Relaxed structures: KLaHf2O6

In KLaHf2O6, every Hf atom was replaced by Ti, Zr, Nb or Sn. Each began in the structure of KLaHf2O6, and the atoms and the lattice relaxed within its symmetry.

KLaNb2O6 (P4/mmm), unstable to distortion according to a learned potential, relaxed in PBEsol (VASP):
{"group": "P4/mmm", "cell": {"a": 4.024, "c": 7.968}, "sites": [["K", "1b", 0, 0, 0.5], ["La", "1a", 0, 0, 0], ["Nb", "2h", 0.5, 0.5, 0.2512], ["O", "1c", 0.5, 0.5, 0], ["O", "1d", 0.5, 0.5, 0.5], ["O", "4i", 0, 0.5, 0.2307]]}
